Computed properties of Au4SnSb (R3)

The starting structure is that of Au5Sn (R32), with 1/5 of the Au replaced by Sb in one ordered arrangement.

r2SCAN: meta-GGA DFT (VASP), gave the structure
PBE: plane-wave DFT (VASP), relaxed for itself
PET-MAD-S 1.6: machine-learned potential, relaxed for itself

Computing times, on virtual CPUs of a shared server
Method | k-points | One run
r2SCAN (VASP) | 8×8×8 | not given
r2SCAN (GPAW) | 8×8×8 | 2.7 min on 8 CPUs
PBE (VASP) | 8×8×8 | not given
LAK (VASP) | 8×8×8 | not given
PET-MAD-S 1.6 | n/a | under 1 s on 1 CPU
One run is the wall time to compute the 6-atom cell from scratch, at fixed geometry with those k-points, plus any analysis of its bands, orbitals and charges, which differs between methods.

A machine-learned potential finds that this structure, once disturbed, distorts and gains at least 35 meV per atom. The density of states is a broadened average over interpolated bands, and can be 20% or more from the value at the Fermi level itself.

Property | Method and value
Formation energy (eV/atom) | r2SCAN gives 0.054, PBE gives −0.022, PET-MAD-S 1.6 gives 0.073
Volume per atom (Å³) | r2SCAN gives 20.83, PBE gives 21.21, PET-MAD-S 1.6 gives 20.59
Density of states at E_F (states/eV per atom) | r2SCAN gives 0.37, PBE gives 0.39

It has no band gap in r2SCAN.

At 0 K, PET-MAD-S 1.6 finds a vibration that is very soft or unstable. In r2SCAN it is unstable against its elements.

data_Au4SnSb
_symmetry_space_group_name_H-M 'R3'
_symmetry_Int_Tables_number 146
_cell_length_a 5.559
_cell_length_b 5.559
_cell_length_c 14.011
_cell_angle_alpha 90
_cell_angle_beta 90
_cell_angle_gamma 120
loop_
_atom_site_label
_atom_site_fract_x
_atom_site_fract_y
_atom_site_fract_z
Sn1 0 0 0.0421
Sb1 0 0 0.284
Au1 0 0 0.6694
Au2 0.0011 0.58 0.1682